Tetragonal Pt5NiSnSi2 from first principles

This crystal was derived from Pt5NiGeSi2 (F222; itself made from Pt2Si by substitution) by replacing Ge by Sn.

We optimised the atoms and lattice with plane-wave r2SCAN in VASP, keeping the symmetry. For comparison we relaxed it with the machine-learned potential PET-OMat-S and BEEF-vdW (VASP).

Computing times, on virtual CPUs of a shared Intel Xeon server
Method | k-points | One run
r2SCAN (VASP) | 9×9×9 | not given
BEEF-vdW (VASP) | 9×9×9 | not given
PET-OMat-S | n/a | under 1 s on 1 CPU
PBEsol+DMFT (w2dynamics) | 10×10×10 | 12 min on 8 CPUs
One run is the wall time to compute the 9-atom cell from scratch, at fixed geometry with those k-points, plus any analysis of its bands, orbitals and charges, which differs between methods. DMFT's k-points and times are for primitive cells, which can have fewer atoms, and one run covers its bands and all the iterations of its loop.

The properties listed below are for a state with no moment on Ni. BEEF-vdW is a GGA with nonlocal correlation for dispersion forces, fitted with surface chemistry in mind. The density of states is a broadened average over interpolated bands, and can be 20% or more from the value at the Fermi level itself.

The crystal is tetragonal (I-4m2). Its primitive cell in JSON:
{"lattice_angstrom": [[2.7664, 2.7664, 0.0], [-2.7664, 2.7664, 0.0], [2.7664, 0.0, 9.5853]], "species": ["Si", "Si", "Ni", "Sn", "Pt", "Pt", "Pt", "Pt", "Pt"], "fractional": [[0.1761, 0.8239, 0.6478], [0.8239, 0.1761, 0.3522], [0.75, 0.75, 0.5], [0.5, 0.5, 0.0], [0.25, 0.25, 0.5], [0.4004, 0.0996, 0.1992], [0.8968, 0.6032, 0.2063], [0.0996, 0.4004, 0.8008], [0.6032, 0.8968, 0.7937]]}

At 0 K, PET-OMat-S finds no imaginary vibration in a supercell of 36 atoms.

Property | r2SCAN | PET-OMat-S | BEEF-vdW
Formation energy (eV/atom) | −0.612 | −0.565 | −0.532
Volume per atom (Å³) | 16.30 | 16.67 | 16.93
Bulk modulus (GPa) | n/a | 163 | n/a
Density of states at E_F (states/eV per atom) | 0.30 | n/a | 0.34

It has no band gap in r2SCAN. Dynamical mean-field theory (PBEsol+DMFT in w2dynamics; U = 8.5 eV and J = 0.93 eV on Ni d) describes the paramagnet at 600 K. Such results depend on U and J. The paramagnet is a Fermi liquid. It has a mass enhancement of 1.1 and no large unscreened d moment.